Relaxed structures: WSiC2

In WSiC2, every W atom was replaced by V or Mo. Each began in the structure of WSiC2, and the atoms and the lattice relaxed within its symmetry.

MoSiC2 (P63mc), relaxed in PBEsol (GPAW):
{"group": "P6_3mc", "cell": {"a": 3.088, "c": 11.126}, "sites": [["C", "2a", 0, 0, 0.0086], ["C", "2b", "1/3", "2/3", 0.7348], ["Mo", "2a", 0, 0, 0.3204], ["Si", "2b", "1/3", "2/3", 0.5602]]}

VSiC2 (P63mc), held on the lattice of WSiC2, relaxed in PBEsol (GPAW):
{"group": "P6_3mc", "cell": {"a": 3.083, "c": 11.216}, "sites": [["C", "2a", 0, 0, 0.0054], ["C", "2b", "1/3", "2/3", 0.7429], ["Si", "2b", "1/3", "2/3", 0.5594], ["V", "2a", 0, 0, 0.3163]]}
